Monoclinic YSc3In2P6 from first principles

This crystal was derived from YSc3In2N6 (C2/m; itself made from ScN by substitution) by replacing N by P.

Method
We optimised the atoms and lattice with plane-wave PBEsol in GPAW, keeping the symmetry. We then ran LAK (VASP) on the result. For comparison we relaxed it with the machine-learned potential MACE-MPA-0.

Computing times, on virtual CPUs of a shared server
Method | k-points | One run
PBEsol (GPAW) | 8×8×5 | 21 min on 8 CPUs
LAK (VASP) | 8×8×5 | not given
MACE-MPA-0 | n/a | under 1 s on 1 CPU
One run is the wall time to compute the 12-atom cell from scratch, at fixed geometry with those k-points, plus any analysis of its bands, orbitals and charges, which differs between methods.

The density of states is a broadened average over interpolated bands, and can be 20% or more from the value at the Fermi level itself. The formation energy's elemental references include orthorhombic P.

Structure
Monoclinic, C2/m (No. 12), with a = 12.142 Å, b = 5.407 Å, c = 7.662 Å, β = 109.2°
P 2c (0, 0, 1/2), 4i (0.3330, 0, 0.167), 2a (0, 0, 0), 4i (0.3292, 0, 0.659)
Sc 4i (0.1653, 0, 0.833), 2d (0, 1/2, 1/2)
Y 2b (0, 1/2, 0)
In 4i (0.1669, 0, 0.332)

Properties
Formation energy (eV/atom): PBEsol gives −0.953, MACE-MPA-0 gives −0.902
Volume per atom (Å³): PBEsol gives 19.79, MACE-MPA-0 gives 20.54
Bulk modulus (GPa): MACE-MPA-0 gives 87
Density of states within 0.4 eV of E_F (states/eV per atom): PBEsol gives 0.21, LAK gives 0.08

It has no band gap in PBEsol, and the states at the Fermi level are mainly P p and Sc d.

Stability
At 0 K, MACE-MPA-0 finds no imaginary vibration in a supercell of 48 atoms.